Relaxed structures: EuRhAl4Si2

One point defect at a time was put into EuRhAl4Si2: Rh-on-Si antisite; Rh vacancy. The perfect cell has 32 atoms. Its lattice was held, and the atoms relaxed.

A neutral Rh-on-Si antisite in EuRhAl4Si2 (P4/mmm), 32-atom cell, spin-polarized, relaxed in PBEsol:
{"group": "I4mm", "cell": {"a": 8.286, "c": 16.395}, "sites": [["Al", "8d", 0, 0.2397, 0.4124], ["Al", "8d", 0, 0.2449, 0.0854], ["Al", "8d", 0, 0.2511, 0.5837], ["Al", "8d", 0, 0.2524, 0.9158], ["Eu", "8c", 0.2485, 0.2485, 0.7484], ["Rh", "2a", 0, 0, 0.3244], ["Rh", "8c", 0.2491, 0.2491, 0.0011], ["Si", "2a", 0, 0, 0.1847], ["Si", "2a", 0, 0, 0.6795], ["Si", "2a", 0, 0, 0.8211], ["Si", "4b", 0, 0.5, 0.1797], ["Si", "4b", 0, 0.5, 0.3218]]}

A neutral Rh vacancy in EuRhAl4Si2 (P4/mmm), 32-atom cell, spin-polarized, relaxed in PBEsol:
{"group": "I4/mmm", "cell": {"a": 8.286, "c": 16.395}, "sites": [["Al", "16n", 0, 0.2451, 0.0831], ["Al", "16n", 0, 0.2502, 0.4154], ["Eu", "4d", 0, 0.5, 0.25], ["Eu", "4e", 0, 0, 0.2521], ["Rh", "2b", 0, 0, 0.5], ["Rh", "4c", 0, 0.5, 0], ["Si", "16m", 0.2482, 0.2482, 0.1786]]}
